Relaxed structures: Ca3Pt7Zn2

In Ca3Pt7Zn2, one Zn atom in 6 was replaced by Al, Ag or Cd. All runs used one cell of 36 atoms, in which the atoms and the lattice relaxed.

Ca3Pt7Zn2 (C2/m), relaxed in r2SCAN:
{"group": "C2/m", "cell": {"a": 9.464, "b": 5.465, "c": 8.989, "beta": 110.53}, "sites": [["Ca", "2a", 0, 0, 0], ["Ca", "4i", 0.1407, 0, 0.4222], ["Pt", "2d", 0, 0.5, 0.5], ["Pt", "4i", 0.0817, 0.5, 0.2406], ["Pt", "8j", 0.1706, 0.2477, 0.7594], ["Zn", "4i", 0.1661, 0.5, 0.9982]]}

Ca3Pt7Zn2 (C2/m), relaxed in PBEsol:
{"group": "C2/m", "cell": {"a": 9.4, "b": 5.428, "c": 8.95, "beta": 110.47}, "sites": [["Ca", "2a", 0, 0, 0], ["Ca", "4i", 0.1409, 0, 0.4226], ["Pt", "2d", 0, 0.5, 0.5], ["Pt", "4i", 0.0822, 0.5, 0.2417], ["Pt", "8j", 0.1702, 0.2476, 0.7582], ["Zn", "4i", 0.1661, 0.5, 0.998]]}

Ca3Pt7Zn2 (C2/m), relaxed in r2SCAN+D3(BJ)-ATM:
{"group": "C2/m", "cell": {"a": 9.436, "b": 5.449, "c": 8.962, "beta": 110.52}, "sites": [["Ca", "2a", 0, 0, 0], ["Ca", "4i", 0.1408, 0, 0.4223], ["Pt", "2d", 0, 0.5, 0.5], ["Pt", "4i", 0.0818, 0.5, 0.2406], ["Pt", "8j", 0.1706, 0.2476, 0.7594], ["Zn", "4i", 0.1661, 0.5, 0.9981]]}

Al substituting for Zn in Ca3Pt7Zn2 (C2/m), 1 in 6, relaxed in r2SCAN:
36
Lattice="2.7372 1.5803 8.3889 -8.2141 -4.7424 0.0011 8.2143 -4.7427 -0.0006" pbc="T T T"
Al -0.004 -6.326 0.005
Zn 5.474 -6.314 0.019
Ca 2.763 -4.728 0.015
Zn 2.746 -1.587 0.019
Pt -1.38 -7.12 1.95
Pt 1.377 -7.119 1.96
Pt 4.091 -7.116 2.031
Pt -5.48 -4.729 2.026
Pt 0 -4.733 1.96
Pt 5.478 -4.726 2.03
Pt -1.359 -2.381 2.025
Pt 1.359 -2.385 2.031
Pt 4.122 -2.378 2.03
Ca -2.734 -4.746 3.534
Ca 8.213 -4.737 3.533
Ca 2.734 -4.745 3.563
Pt 0.007 -6.32 4.171
Pt 5.469 -6.318 4.203
Pt 2.739 -1.589 4.203
Ca -5.473 -3.163 4.853
Ca 0.001 -3.159 4.853
Ca 5.471 -3.165 4.859
Pt -1.381 -5.522 6.352
Pt 1.371 -5.532 6.41
Pt 4.101 -5.533 6.423
Pt 6.858 -5.52 6.37
Pt -2.739 -3.181 6.37
Pt 2.735 -3.167 6.423
Pt 8.217 -3.178 6.351
Pt 1.351 -0.782 6.37
Pt 4.125 -0.786 6.37
Ca -0.03 -3.139 8.386
Zn -2.715 -1.593 8.377
Zn 2.739 -1.555 8.377
Zn 8.186 -1.597 8.367
Ca 2.742 1.544 8.386

Al substituting for Zn in Ca3Pt7Zn2 (C2/m), 1 in 6, relaxed in PBEsol:
36
Lattice="2.7178 1.5691 8.3576 -8.1583 -4.7102 0.0021 8.1587 -4.7108 -0.001" pbc="T T T"
Al -0.003 -6.282 0.011
Zn 5.438 -6.271 0.02
Ca 2.748 -4.694 0.013
Zn 2.727 -1.576 0.02
Pt -1.372 -7.073 1.961
Pt 1.37 -7.072 1.97
Pt 4.063 -7.069 2.031
Pt -5.442 -4.696 2.027
Pt 0 -4.699 1.97
Pt 5.44 -4.695 2.031
Pt -1.349 -2.365 2.026
Pt 1.349 -2.368 2.031
Pt 4.094 -2.363 2.031
Ca -2.716 -4.713 3.524
Ca 8.158 -4.707 3.522
Ca 2.715 -4.713 3.55
Pt 0.004 -6.278 4.159
Pt 5.434 -6.277 4.186
Pt 2.72 -1.576 4.186
Ca -5.437 -3.14 4.832
Ca 0.001 -3.138 4.831
Ca 5.434 -3.144 4.835
Pt -1.373 -5.485 6.321
Pt 6.812 -5.484 6.336
Pt -2.721 -3.16 6.337
Pt 8.16 -3.158 6.319
Pt 1.342 -0.776 6.336
Pt 4.096 -0.78 6.336
Pt 1.363 -5.494 6.373
Pt 4.072 -5.495 6.385
Pt 2.717 -3.147 6.385
Zn -2.701 -1.582 8.345
Zn 8.132 -1.586 8.335
Zn 2.719 -1.548 8.344
Ca -0.034 -3.117 8.355
Ca 2.722 1.529 8.354

Al substituting for Zn in Ca3Pt7Zn2 (C2/m), 1 in 6, relaxed in r2SCAN+D3(BJ)-ATM:
36
Lattice="2.7291 1.5756 8.3623 -8.1901 -4.7286 0.0013 8.1907 -4.7296 -0.0006" pbc="T T T"
Al -0.004 -6.308 0.006
Zn 5.459 -6.296 0.019
Ca 2.755 -4.715 0.014
Zn 2.738 -1.583 0.019
Pt -1.377 -7.101 1.947
Pt 1.374 -7.099 1.955
Pt 4.078 -7.095 2.026
Pt -5.465 -4.715 2.02
Pt 0 -4.719 1.955
Pt 5.463 -4.713 2.024
Pt -1.355 -2.376 2.02
Pt 1.355 -2.379 2.026
Pt 4.111 -2.371 2.024
Ca -2.726 -4.732 3.523
Ca 8.19 -4.725 3.522
Ca 2.726 -4.732 3.553
Pt 0.008 -6.301 4.158
Pt 5.453 -6.3 4.19
Pt 2.731 -1.586 4.19
Ca -5.458 -3.153 4.837
Ca 0.001 -3.15 4.836
Ca 5.456 -3.156 4.842
Pt -1.377 -5.505 6.331
Pt 6.839 -5.504 6.348
Pt -2.732 -3.172 6.349
Pt 8.194 -3.17 6.329
Pt 1.347 -0.78 6.348
Pt 4.114 -0.784 6.348
Pt 1.368 -5.516 6.388
Pt 4.089 -5.517 6.402
Pt 2.728 -3.159 6.402
Zn 2.731 -1.55 8.35
Zn 8.161 -1.594 8.34
Ca -0.03 -3.131 8.359
Zn -2.707 -1.589 8.35
Ca 2.734 1.539 8.359

Ag substituting for Zn in Ca3Pt7Zn2 (C2/m), 1 in 6, relaxed in r2SCAN:
36
Lattice="2.7247 1.5731 8.5074 -8.1813 -4.7235 0.0031 8.1804 -4.7218 -0.0015" pbc="T T T"
Ag 0.046 -6.27 0.037
Ca -2.773 -4.718 0.014
Zn -2.727 -1.602 0.001
Zn 2.703 -1.56 0
Ca -0.019 -0.042 0.013
Pt -5.456 -4.706 2.008
Pt 5.453 -4.715 2.011
Pt -4.103 -2.376 2.014
Pt -1.349 -2.372 2.006
Pt 1.345 -2.365 2.012
Pt 4.096 -2.365 2.011
Pt -1.397 -7.103 2.181
Pt 1.39 -7.111 2.206
Pt -0.011 -4.686 2.206
Ca -2.745 -4.714 3.613
Ca 2.738 -4.716 3.557
Ca -0.001 -0.02 3.612
Pt -2.698 -1.597 4.217
Pt 2.722 -1.538 4.215
Pt -0.035 -6.317 4.318
Ca 2.72 -7.87 4.93
Ca -0.003 -3.154 4.93
Ca 5.454 -3.148 4.907
Pt 4.08 -5.5 6.337
Pt 2.729 -3.161 6.337
Pt 1.38 -5.5 6.4
Pt -1.379 -5.508 6.509
Pt -2.73 -3.153 6.464
Pt 8.175 -3.162 6.506
Pt -1.358 -0.792 6.459
Pt 1.358 -0.787 6.462
Pt 4.089 -0.78 6.458
Zn 0.072 -6.255 8.508
Zn 5.375 -6.248 8.484
Ca 5.527 -3.105 8.483
Zn 2.729 -1.666 8.484

Ag substituting for Zn in Ca3Pt7Zn2 (C2/m), 1 in 6, relaxed in PBEsol:
36
Lattice="2.7062 1.5624 8.471 -8.1267 -4.692 0.0034 8.1258 -4.6904 -0.0017" pbc="T T T"
Ag 0.042 -6.23 0.033
Ca -2.75 -4.688 0.014
Zn -2.709 -1.591 0.005
Zn 2.685 -1.55 0.003
Ca -0.018 -0.037 0.012
Pt -5.42 -4.673 2.013
Pt 5.418 -4.683 2.015
Pt -4.076 -2.359 2.019
Pt -1.34 -2.357 2.011
Pt 1.337 -2.35 2.018
Pt 4.07 -2.348 2.015
Pt -1.385 -7.054 2.17
Pt 1.378 -7.061 2.194
Pt -0.01 -4.658 2.194
Ca 2.72 -4.684 3.548
Ca -2.726 -4.684 3.601
Ca -0.002 -0.018 3.6
Pt -2.683 -1.585 4.201
Pt 2.704 -1.53 4.2
Pt -0.033 -6.274 4.296
Ca 2.702 -7.819 4.904
Ca -0.004 -3.132 4.904
Ca 5.418 -3.127 4.883
Pt 4.052 -5.463 6.308
Pt 2.711 -3.141 6.308
Pt 1.371 -5.463 6.366
Pt -2.713 -3.133 6.427
Pt -1.349 -0.785 6.422
Pt 1.348 -0.782 6.426
Pt 4.063 -0.775 6.42
Pt -1.371 -5.471 6.469
Pt 8.12 -3.142 6.466
Zn 5.339 -6.206 8.447
Ca 5.484 -3.089 8.448
Zn 2.711 -1.655 8.447
Zn 0.07 -6.214 8.469

Ag substituting for Zn in Ca3Pt7Zn2 (C2/m), 1 in 6, relaxed in r2SCAN+D3(BJ)-ATM:
36
Lattice="2.7157 1.5679 8.4845 -8.1561 -4.7089 0.0039 8.1549 -4.7068 -0.002" pbc="T T T"
Ag 0.047 -6.249 0.037
Ca -2.764 -4.704 0.014
Zn -2.718 -1.598 0.002
Zn 2.694 -1.554 0
Ca -0.019 -0.041 0.012
Pt -5.44 -4.691 2.003
Pt 5.437 -4.7 2.006
Pt -4.09 -2.368 2.009
Pt -1.345 -2.366 2.001
Pt 1.341 -2.358 2.007
Pt 4.083 -2.357 2.006
Pt -1.392 -7.081 2.173
Pt 1.385 -7.088 2.2
Pt -0.011 -4.672 2.2
Ca 2.73 -4.701 3.549
Ca -2.737 -4.7 3.605
Ca -0.002 -0.02 3.603
Pt -2.689 -1.593 4.206
Pt 2.713 -1.531 4.204
Pt -0.037 -6.298 4.307
Ca 2.71 -7.847 4.916
Ca -0.004 -3.145 4.916
Ca 5.437 -3.137 4.893
Pt 4.066 -5.483 6.319
Pt 2.72 -3.152 6.319
Pt 1.375 -5.483 6.385
Pt -2.724 -3.144 6.447
Pt -1.355 -0.788 6.442
Pt 1.353 -0.786 6.445
Pt 4.077 -0.779 6.44
Pt -1.375 -5.49 6.493
Pt 8.15 -3.152 6.489
Zn 0.072 -6.235 8.486
Zn 5.355 -6.228 8.461
Ca 5.509 -3.096 8.462
Zn 2.72 -1.664 8.461

Cd substituting for Zn in Ca3Pt7Zn2 (C2/m), 1 in 6, relaxed in r2SCAN:
36
Lattice="2.734 1.5785 8.4868 -8.208 -4.7389 0.0026 8.2071 -4.7373 -0.0013" pbc="T T T"
Cd 0.028 -6.301 0.043
Ca -2.841 -4.697 0.009
Zn -2.737 -1.602 0.004
Zn 2.716 -1.569 0.002
Ca -0.017 -0.111 0.008
Pt -5.471 -4.722 2.004
Pt 5.469 -4.732 2.012
Pt -4.113 -2.383 2.015
Pt -1.354 -2.377 2.003
Pt 1.352 -2.37 2.014
Pt 4.108 -2.374 2.012
Pt -1.411 -7.132 2.162
Pt 1.404 -7.136 2.185
Pt -0.007 -4.692 2.185
Ca -2.752 -4.73 3.6
Ca 2.747 -4.731 3.552
Ca -0.001 -0.017 3.599
Pt -2.704 -1.601 4.211
Pt 2.733 -1.541 4.209
Pt -0.039 -6.34 4.296
Ca -5.474 -3.161 4.921
Ca -0.003 -3.159 4.919
Ca 5.469 -3.159 4.902
Pt 4.103 -5.524 6.338
Pt 2.739 -3.161 6.338
Pt 1.376 -5.523 6.38
Pt -2.736 -3.166 6.448
Pt -1.359 -0.791 6.444
Pt 1.362 -0.786 6.447
Pt 4.107 -0.781 6.443
Pt -1.385 -5.524 6.485
Pt 8.202 -3.174 6.482
Zn 0.068 -6.278 8.482
Zn 5.401 -6.272 8.464
Ca 5.594 -3.087 8.462
Zn 2.739 -1.663 8.464

Cd substituting for Zn in Ca3Pt7Zn2 (C2/m), 1 in 6, relaxed in PBEsol:
36
Lattice="2.7151 1.5676 8.4512 -8.1516 -4.7063 0.0027 8.151 -4.7053 -0.0013" pbc="T T T"
Cd 0.027 -6.258 0.04
Ca -2.815 -4.668 0.008
Zn -2.719 -1.59 0.007
Zn 2.698 -1.559 0.005
Ca -0.016 -0.104 0.007
Pt -5.436 -4.689 2.008
Pt 5.433 -4.698 2.016
Pt -4.086 -2.365 2.02
Pt -1.344 -2.363 2.007
Pt 1.343 -2.356 2.018
Pt 4.081 -2.357 2.016
Pt -1.399 -7.082 2.155
Pt 1.392 -7.085 2.178
Pt -0.006 -4.663 2.178
Ca 2.728 -4.699 3.543
Ca -2.732 -4.699 3.588
Ca -0.001 -0.017 3.587
Pt -2.687 -1.59 4.194
Pt 2.714 -1.532 4.193
Pt -0.038 -6.296 4.277
Ca -5.436 -3.14 4.895
Ca -0.003 -3.137 4.894
Ca 5.433 -3.138 4.879
Pt 1.368 -5.485 6.346
Pt 4.073 -5.485 6.304
Pt 2.72 -3.141 6.304
Pt -1.376 -5.486 6.447
Pt 8.147 -3.153 6.444
Pt -2.717 -3.146 6.411
Pt -1.349 -0.785 6.407
Pt 1.351 -0.78 6.41
Pt 4.08 -0.776 6.406
Zn 0.065 -6.237 8.445
Zn 5.365 -6.23 8.427
Ca 5.549 -3.07 8.431
Zn 2.721 -1.65 8.427

Cd substituting for Zn in Ca3Pt7Zn2 (C2/m), 1 in 6, relaxed in r2SCAN+D3(BJ)-ATM:
36
Lattice="2.7256 1.5736 8.4616 -8.1833 -4.7246 0.0027 8.1827 -4.7235 -0.0014" pbc="T T T"
Cd 0.029 -6.282 0.042
Ca -2.829 -4.685 0.008
Zn -2.729 -1.597 0.004
Zn 2.708 -1.565 0.003
Ca -0.017 -0.107 0.007
Pt -5.456 -4.708 1.999
Pt 5.452 -4.717 2.007
Pt -4.101 -2.375 2.011
Pt -1.349 -2.371 1.997
Pt 1.348 -2.364 2.009
Pt 4.095 -2.367 2.007
Pt -1.406 -7.111 2.154
Pt 1.4 -7.114 2.179
Pt -0.006 -4.679 2.179
Ca 2.739 -4.717 3.543
Ca -2.744 -4.717 3.59
Ca -0.001 -0.018 3.589
Pt -2.695 -1.597 4.198
Pt 2.724 -1.535 4.197
Pt -0.04 -6.322 4.284
Ca -5.457 -3.152 4.905
Ca -0.003 -3.15 4.903
Ca 5.454 -3.15 4.887
Pt 4.09 -5.508 6.317
Pt 2.73 -3.152 6.317
Pt 1.372 -5.506 6.362
Pt -2.728 -3.157 6.429
Pt -1.355 -0.788 6.424
Pt 1.357 -0.784 6.427
Pt 4.096 -0.78 6.423
Pt -1.38 -5.507 6.466
Pt 8.179 -3.165 6.463
Zn 5.384 -6.253 8.439
Ca 5.575 -3.08 8.441
Zn 2.731 -1.659 8.439
Zn 0.068 -6.259 8.457
